K2GeBr4 (I4/mmm)

This crystal was derived from Cs2GeBr4 (I4/mmm) by replacing Cs by K.

Method
Structure relaxed by PBEsol in the program GPAW. Relaxed separately: the hybrid HSE06 (VASP) and the machine-learned potential PET-MAD-S 1.6.

Computing times, on virtual CPUs of a shared AMD EPYC server
Method | k-points | One run
PBEsol (GPAW) | 4×4×4 | 2.9 min on 2 CPUs
r2SCAN (VASP) | 4×4×4 | not given
MS0 (VASP) | 4×4×4 | not given
PBE0 (VASP) | 3×3×3 | not given
HSE06 (VASP) | 3×3×3 | not given
PET-MAD-S 1.6 | n/a | under 1 s on 1 CPU
One run is the wall time to compute the 7-atom cell from scratch, at fixed geometry with those k-points, plus any analysis of its bands, orbitals and charges, which differs between methods. Semilocal runs correct the energies, forces and stresses of PBE0 (VASP) and HSE06 (VASP) for a coarse k-mesh, and a single run's time leaves them out.

A machine-learned potential finds that this structure, once disturbed, distorts and gains at least 15 meV per atom. The formation energy's elemental references include the Br2 molecule. The HSE06 k-mesh is coarse, which can put its gap about 0.05 eV off.

Structure
data_K2GeBr4
_symmetry_space_group_name_H-M 'I4/mmm'
_symmetry_Int_Tables_number 139
_cell_length_a 5.418
_cell_length_b 5.418
_cell_length_c 16.379
_cell_angle_alpha 90
_cell_angle_beta 90
_cell_angle_gamma 90
loop_
_atom_site_label
_atom_site_fract_x
_atom_site_fract_y
_atom_site_fract_z
Ge1 0 0 0
Br1 0 0.5 0
Br2 0 0 0.1678
K1 0 0 0.3624

Ge has 6 Br at 2.71 to 2.75 Å.

Properties
Property | Method and value
Band gap (eV) | PBEsol gives 0.99, HSE06 gives 1.68
Formation energy (eV/atom) | PBEsol gives −1.357, HSE06 gives −1.349, PET-MAD-S 1.6 gives −1.477
Volume per atom (Å³) | PBEsol gives 34.34, HSE06 gives 35.86, PET-MAD-S 1.6 gives 34.99
Bulk modulus (GPa) | PBEsol gives 19, PET-MAD-S 1.6 gives 19
Harmonic-mean electron mass (m_e) | PBEsol gives 0.162, HSE06 gives 0.200
Harmonic-mean hole mass (m_e) | PBEsol gives 0.13, HSE06 gives 0.17

In PBEsol the gap is direct; the valence edge is mainly Br p and Ge s; the conduction edge is mainly Ge p.

Stability
At 0 K, PBEsol finds it unstable, with imaginary vibration at the zone centre (down to 26i cm⁻¹).